Relaxed structures: CAl4Cl6O

Hydrostatic pressure was applied to CAl4Cl6O. The atoms and the lattice relaxed at each pressure.

CAl4Cl6O (R3m), at 0.5 GPa, relaxed in HSE06+D3 (VASP):
{"group": "R3m", "cell": {"a": 12.437, "c": 7.011}, "sites": [["Al", "3a", 0, 0, 0.7631], ["Al", "9b", 0.2161, 0.4323, 0.4451], ["C", "3a", 0, 0, 0.472], ["Cl", "9b", 0.0008, 0.5004, 0.377], ["Cl", "9b", 0.0243, 0.5121, 0.8801], ["O", "3a", 0, 0, 0.3106]]}

CAl4Cl6O (R3m), at 0.5 GPa, relaxed in rVV10 (our DFT code):
{"group": "R3m", "cell": {"a": 12.32, "c": 6.896}, "sites": [["Al", "3a", 0, 0, 0.7599], ["Al", "9b", 0.2148, 0.4296, 0.444], ["C", "3a", 0, 0, 0.4642], ["Cl", "9b", 0.002, 0.501, 0.388], ["Cl", "9b", 0.034, 0.517, 0.8778], ["O", "3a", 0, 0, 0.2987]]}

CAl4Cl6O (R3m), at 0.5 GPa, relaxed in r2SCAN+D3(BJ) (our DFT code):
{"group": "R3m", "cell": {"a": 12.308, "c": 6.918}, "sites": [["Al", "3a", 0, 0, 0.7652], ["Al", "9b", 0.2153, 0.4305, 0.4434], ["C", "3a", 0, 0, 0.4749], ["Cl", "9b", 0.0026, 0.5013, 0.3807], ["Cl", "9b", 0.0286, 0.5143, 0.8762], ["O", "3a", 0, 0, 0.3113]]}

CAl4Cl6O (R3m), at 1 GPa, relaxed in HSE06+D3 (VASP):
{"group": "R3m", "cell": {"a": 12.307, "c": 6.917}, "sites": [["Al", "3a", 0, 0, 0.7657], ["Al", "9b", 0.2155, 0.4309, 0.4448], ["C", "3a", 0, 0, 0.4714], ["Cl", "9b", 0.0037, 0.5018, 0.3801], ["Cl", "9b", 0.0274, 0.5137, 0.8775], ["O", "3a", 0, 0, 0.3078]]}

CAl4Cl6O (R3m), at 1 GPa, relaxed in rVV10 (our DFT code):
{"group": "R3m", "cell": {"a": 12.221, "c": 6.833}, "sites": [["Al", "3a", 0, 0, 0.7614], ["Al", "9b", 0.2144, 0.4288, 0.4436], ["C", "3a", 0, 0, 0.4637], ["Cl", "9b", 0.0035, 0.5017, 0.3902], ["Cl", "9b", 0.0364, 0.5182, 0.8764], ["O", "3a", 0, 0, 0.2966]]}

CAl4Cl6O (R3m), at 2 GPa, relaxed in HSE06+D3 (VASP):
{"group": "R3m", "cell": {"a": 12.112, "c": 6.786}, "sites": [["Al", "3a", 0, 0, 0.7703], ["Al", "9b", 0.2145, 0.4291, 0.4439], ["C", "3a", 0, 0, 0.4716], ["Cl", "9b", 0.0073, 0.5037, 0.3842], ["Cl", "9b", 0.032, 0.516, 0.8737], ["O", "3a", 0, 0, 0.3047]]}

CAl4Cl6O (R3m), at 2 GPa, relaxed in rVV10 (our DFT code):
{"group": "R3m", "cell": {"a": 12.054, "c": 6.74}, "sites": [["Al", "3a", 0, 0, 0.7653], ["Al", "9b", 0.2137, 0.4274, 0.4425], ["C", "3a", 0, 0, 0.4648], ["Cl", "9b", 0.0059, 0.5029, 0.3929], ["Cl", "9b", 0.0399, 0.52, 0.8736], ["O", "3a", 0, 0, 0.2953]]}

CAl4Cl6O (R3m), at 2 GPa, relaxed in r2SCAN+D3(BJ) (our DFT code):
{"group": "R3m", "cell": {"a": 12.003, "c": 6.747}, "sites": [["Al", "3a", 0, 0, 0.775], ["Al", "9b", 0.2138, 0.4277, 0.441], ["C", "3a", 0, 0, 0.4793], ["Cl", "9b", 0.0085, 0.5042, 0.3848], ["Cl", "9b", 0.0353, 0.5177, 0.8699], ["O", "3a", 0, 0, 0.3112]]}
